Relaxed structures: TaPtSe2Te2

In TaPtSe2Te2, every Ta atom was replaced by V or Nb. Each began in the structure of TaPtSe2Te2, and the atoms and the lattice relaxed within its symmetry.

TaPtSe2Te2 (P2/m), unstable to distortion according to a learned potential, relaxed in PBE+D3(BJ) (VASP):
{"group": "P2/m", "cell": {"a": 5.992, "b": 3.68, "c": 6.676, "beta": 93.17}, "sites": [["Pt", "1a", 0, 0, 0], ["Se", "2m", 0.2383, 0, 0.6857], ["Ta", "1f", 0, 0.5, 0.5], ["Te", "2n", 0.2742, 0.5, 0.1787]]}

VPtSe2Te2 (P2/m), spin-polarized, unstable to distortion according to a learned potential, relaxed in PBE+D3(BJ) (VASP):
{"group": "P2/m", "cell": {"a": 5.584, "b": 3.639, "c": 6.682, "beta": 92.16}, "sites": [["Pt", "1a", 0, 0, 0], ["Se", "2m", 0.2362, 0, 0.6808], ["Te", "2n", 0.2859, 0.5, 0.1836], ["V", "1f", 0, 0.5, 0.5]]}

NbPtSe2Te2 (P2/m), unstable to distortion according to a learned potential, relaxed in PBE+D3(BJ) (VASP):
{"group": "P2/m", "cell": {"a": 5.797, "b": 3.686, "c": 6.736, "beta": 92.68}, "sites": [["Nb", "1f", 0, 0.5, 0.5], ["Pt", "1a", 0, 0, 0], ["Se", "2m", 0.244, 0, 0.6863], ["Te", "2n", 0.2796, 0.5, 0.1769]]}

VPtSe2Te2 (P2/m), held on the lattice of TaPtSe2Te2, spin-polarized, relaxed in PBE+D3(BJ) (VASP):
{"group": "P2/m", "cell": {"a": 5.994, "b": 3.68, "c": 6.674, "beta": 93.17}, "sites": [["Pt", "1a", 0, 0, 0], ["Se", "2m", 0.2221, 0, 0.6838], ["Te", "2n", 0.2699, 0.5, 0.1835], ["V", "1f", 0, 0.5, 0.5]]}
